Crystal record: V18CuNi2P3 (P3)

V18CuNi2P3 was modelled from V6NiP (Pm-3) by rearranging the P and Ni atoms into a pattern of space group P3, then replacing 33.3% of the Ni by Cu in an ordered pattern.

Our DFT code relaxed the cell in r2SCAN, with our DFT code's soft PAW datasets, plane waves to 500 eV, Gaussian smearing of 0.1 eV. That geometry also served for the hybrid HSE06 (our DFT code) and vdW-DF2 (VASP).

Computing times, on virtual CPUs of a shared AMD EPYC server
Method | k-points | One run
r2SCAN (our DFT code) | 6×6×4 | 2.6 min on 2 CPUs
r2SCAN (VASP) | 6×6×4 | not given
vdW-DF2 (VASP) | 6×6×4 | not given
r2SCAN+rVV10 (our DFT code) | 6×6×4 | 2 min on 2 CPUs
HSE06 (our DFT code) | 6×6×4 | 3.5 min on 16 CPUs
One run is the wall time to compute the 24-atom cell from scratch, at fixed geometry with those k-points, plus any analysis of its bands, orbitals and charges, which differs between methods.

The properties listed below are for a state with no moment on Ni. The formation energy's elemental references include orthorhombic P. HSE06 tends to make a metal's bands too wide and its moments too large, so a GGA is often nearer to measurement. vdW-DF2 is the second nonlocal van der Waals functional, made for molecules. The density of states is a broadened average over interpolated bands, and can be 20% or more from the value at the Fermi level itself.

data_V18CuNi2P3
_symmetry_space_group_name_H-M 'P3'
_symmetry_Int_Tables_number 143
_cell_length_a 6.554
_cell_length_b 6.554
_cell_length_c 8.007
_cell_angle_alpha 90
_cell_angle_beta 90
_cell_angle_gamma 120
loop_
_atom_site_label
_atom_site_fract_x
_atom_site_fract_y
_atom_site_fract_z
P1 0.6667 0.3333 0.8406
P2 0.3333 0.6667 0.1604
Cu1 0 0 0.5011
V1 0.4199 0.0837 0.088
V2 0.0827 0.4248 0.4061
V3 0.2589 0.0031 0.7558
V4 0.3296 0.4118 0.9104
V5 0.258 0.2609 0.2501
V6 0.4266 0.333 0.5895
Ni1 0 0 0.0021
P3 0.6667 0.3333 0.3346
Ni2 0.3333 0.6667 0.6616

Property | Method and value
Formation energy (eV/atom) | r2SCAN gives −0.385
Volume per atom (Å³) | r2SCAN gives 12.41
Density of states within 0.4 eV of E_F (states/eV per atom) | r2SCAN gives 1.04, HSE06 gives 0.72, vdW-DF2 gives 1.15

It has no band gap in r2SCAN, and the states at the Fermi level are mainly V d. It has none in HSE06 either.